Relaxed structures: Fe2Pt4Ni3

In Fe2Pt4Ni3, a fraction x of the Fe atoms was replaced by Co. Every composition used one cell of 9 atoms with 2 of these sites, and the atoms and the lattice relaxed.

Co2Pt4Ni3 (C2/m), spin-polarized, relaxed in PBEsol (VASP):
{"group": "C2/m", "cell": {"a": 8.177, "b": 3.721, "c": 7.819, "beta": 107.12}, "sites": [["Co", "4i", 0.1717, 0.5, 0.2297], ["Ni", "2a", 0, 0, 0], ["Ni", "4i", 0.1677, 0.5, 0.5525], ["Pt", "4i", 0.0083, 0, 0.3347], ["Pt", "4i", 0.1652, 0.5, 0.8887]]}
